Relaxed structures: Ba2LaTaO6

The amount of Hf in Ba2LaTaO6 was varied, by putting it in place of one Ba atom in cells of 40 and 20 atoms. In each cell the atoms and the lattice relaxed.

Ba2LaTaO6 (R-3), relaxed in r2SCAN+SOC:
{"group": "R-3", "cell": {"a": 6.155, "c": 14.804}, "sites": [["Ba", "6c", 0, 0, 0.2524], ["La", "3a", 0, 0, 0], ["O", "18f", 0.034, 0.4572, 0.2444], ["Ta", "3b", 0, 0, 0.5]]}

Hf substituting for Ba in Ba2LaTaO6 (R-3), 12.5% Hf, relaxed in HSE06:
{"group": "R3", "cell": {"a": 12.254, "c": 14.559}, "sites": [["Ba", "3a", 0, 0, 0.2633], ["Ba", "9b", 0.0077, 0.5, 0.7519], ["Ba", "9b", 0.1646, 0.3388, 0.5857], ["Hf", "3a", 0, 0, 0.6839], ["La", "3a", 0, 0, 0.9938], ["La", "9b", 0.1601, 0.8267, 0.3373], ["O", "9b", 0.002, 0.2861, 0.7652], ["O", "9b", 0.0283, 0.84, 0.7487], ["O", "9b", 0.0382, 0.8849, 0.4256], ["O", "9b", 0.0509, 0.6787, 0.8971], ["O", "9b", 0.0695, 0.1957, 0.9261], ["O", "9b", 0.1238, 0.4404, 0.9113], ["O", "9b", 0.1499, 0.0358, 0.5892], ["O", "9b", 0.1968, 0.1247, 0.0818], ["Ta", "3a", 0, 0, 0.5017], ["Ta", "9b", 0.0071, 0.4992, 0.4992]]}

Hf substituting for Ba in Ba2LaTaO6 (R-3), 12.5% Hf, relaxed in PBEsol:
{"group": "R3", "cell": {"a": 12.196, "c": 14.433}, "sites": [["Ba", "3a", 0, 0, 0.2631], ["Ba", "9b", 0.0068, 0.4994, 0.7518], ["Ba", "9b", 0.1625, 0.3374, 0.5856], ["Hf", "3a", 0, 0, 0.6897], ["La", "3a", 0, 0, 0.9939], ["La", "9b", 0.1598, 0.8244, 0.3368], ["O", "9b", 0.0025, 0.2866, 0.7627], ["O", "9b", 0.0268, 0.8475, 0.7513], ["O", "9b", 0.0387, 0.8859, 0.4244], ["O", "9b", 0.0481, 0.6783, 0.8971], ["O", "9b", 0.0672, 0.1968, 0.9281], ["O", "9b", 0.1234, 0.4415, 0.9107], ["O", "9b", 0.1487, 0.0359, 0.5889], ["O", "9b", 0.1971, 0.1277, 0.0809], ["Ta", "3a", 0, 0, 0.5001], ["Ta", "9b", 0.0071, 0.499, 0.4994]]}

Hf substituting for Ba in Ba2LaTaO6 (R-3), 12.5% Hf, relaxed in r2SCAN:
{"group": "R3", "cell": {"a": 12.281, "c": 14.544}, "sites": [["Ba", "3a", 0, 0, 0.2602], ["Ba", "9b", 0.0064, 0.4993, 0.7518], ["Ba", "9b", 0.1637, 0.3381, 0.5855], ["Hf", "3a", 0, 0, 0.6865], ["La", "3a", 0, 0, 0.9927], ["La", "9b", 0.1597, 0.8257, 0.3372], ["O", "9b", 0.0029, 0.2864, 0.7639], ["O", "9b", 0.028, 0.8433, 0.7497], ["O", "9b", 0.04, 0.8869, 0.4263], ["O", "9b", 0.0504, 0.6789, 0.8971], ["O", "9b", 0.0693, 0.1967, 0.9267], ["O", "9b", 0.1233, 0.4402, 0.9111], ["O", "9b", 0.1498, 0.0366, 0.5892], ["O", "9b", 0.1965, 0.1254, 0.0821], ["Ta", "3a", 0, 0, 0.5017], ["Ta", "9b", 0.0072, 0.4991, 0.4991]]}

Hf substituting for Ba in Ba2LaTaO6 (R-3), 12.5% Hf, relaxed in r2SCAN+SOC:
{"group": "R3", "cell": {"a": 12.279, "c": 14.546}, "sites": [["Ba", "3a", 0, 0, 0.2596], ["Ba", "9b", 0.0065, 0.4993, 0.7517], ["Ba", "9b", 0.1637, 0.3381, 0.5855], ["Hf", "3a", 0, 0, 0.6866], ["La", "3a", 0, 0, 0.9926], ["La", "9b", 0.1598, 0.8258, 0.3372], ["O", "9b", 0.0029, 0.2863, 0.764], ["O", "9b", 0.028, 0.843, 0.7498], ["O", "9b", 0.04, 0.887, 0.4263], ["O", "9b", 0.0505, 0.6789, 0.8971], ["O", "9b", 0.0693, 0.1968, 0.9267], ["O", "9b", 0.1232, 0.4402, 0.9111], ["O", "9b", 0.1495, 0.0365, 0.5894], ["O", "9b", 0.1963, 0.1251, 0.0822], ["Ta", "3a", 0, 0, 0.5015], ["Ta", "9b", 0.0071, 0.499, 0.4991]]}

Hf substituting for Ba in Ba2LaTaO6 (R-3), 25% Hf, relaxed in HSE06:
20
Lattice="3.0418 5.2685 0 6.0836 0 0 0 -3.5123 -9.5506" pbc="T T T"
La 3.042 1.756 -9.327
Ba 3.042 -1.756 -8.764
O 6.65 -1.452 -8.292
O 4.543 0.236 -8.292
O 7.058 1.217 -8.292
Ta 6.084 0 -7.135
O 5.428 -1.578 -5.922
O 1.694 0.221 -5.922
O 5.045 1.356 -5.922
La 3.042 -1.756 -5.114
Hf 3.042 1.756 -5.059
O 3.376 0.084 -3.679
O 7.51 2.303 -3.679
O 4.323 2.882 -3.679
Ba 6.084 0 -3.487
Ta 3.042 1.756 -2.416
O 1.752 0.636 -1.334
O 4.657 1.199 -1.334
O 2.717 3.434 -1.334
Ba 6.084 3.512 -1.297

Hf substituting for Ba in Ba2LaTaO6 (R-3), 25% Hf, relaxed in PBEsol:
20
Lattice="3.0261 5.2414 0 6.0522 0 0 0 -3.4943 -9.4989" pbc="T T T"
La 3.026 1.747 -9.264
Ba 3.026 -1.747 -8.704
O 6.615 -1.448 -8.262
O 4.517 0.237 -8.262
O 7.025 1.211 -8.262
Ta 6.052 0 -7.09
O 5.422 -1.594 -5.889
O 1.695 0.251 -5.889
O 4.987 1.342 -5.889
La 3.026 -1.747 -5.085
Hf 3.026 1.747 -5.071
O 3.355 0.085 -3.653
O 7.474 2.294 -3.653
O 4.301 2.863 -3.653
Ba 6.052 0 -3.467
Ta 3.026 1.747 -2.386
O 1.745 0.627 -1.328
O 4.637 1.198 -1.328
O 2.696 3.417 -1.328
Ba 6.052 3.494 -1.277

Hf substituting for Ba in Ba2LaTaO6 (R-3), 25% Hf, relaxed in r2SCAN:
20
Lattice="3.0477 5.2788 0 6.0954 0 0 0 -3.5192 -9.5476" pbc="T T T"
La 3.048 1.76 -9.309
Ba 3.048 -1.76 -8.736
O 6.66 -1.452 -8.296
O 4.556 0.237 -8.296
O 7.071 1.214 -8.296
Ta 6.095 0 -7.127
O 5.461 -1.592 -5.92
O 1.696 0.247 -5.92
O 5.034 1.345 -5.92
La 3.048 -1.76 -5.116
Hf 3.048 1.76 -5.077
O 3.372 0.082 -3.674
O 7.528 2.318 -3.674
O 4.339 2.879 -3.674
Ba 6.095 0 -3.488
Ta 3.048 1.76 -2.409
O 1.752 0.65 -1.339
O 4.657 1.193 -1.339
O 2.734 3.436 -1.339
Ba 6.095 3.519 -1.299

Hf substituting for Ba in Ba2LaTaO6 (R-3), 25% Hf, relaxed in r2SCAN+SOC:
20
Lattice="3.0469 5.2773 0 6.0937 0 0 0 -3.5182 -9.5491" pbc="T T T"
La 3.047 1.759 -9.31
Ba 3.047 -1.759 -8.735
O 6.658 -1.451 -8.297
O 4.555 0.237 -8.297
O 7.068 1.214 -8.297
Ta 6.094 0 -7.128
O 5.46 -1.592 -5.922
O 1.696 0.247 -5.922
O 5.032 1.345 -5.922
La 3.047 -1.759 -5.117
Hf 3.047 1.759 -5.079
O 3.37 0.083 -3.676
O 7.527 2.317 -3.676
O 4.337 2.877 -3.676
Ba 6.094 0 -3.488
Ta 3.047 1.759 -2.41
O 1.752 0.65 -1.339
O 4.654 1.192 -1.339
O 2.734 3.435 -1.339
Ba 6.094 3.518 -1.297
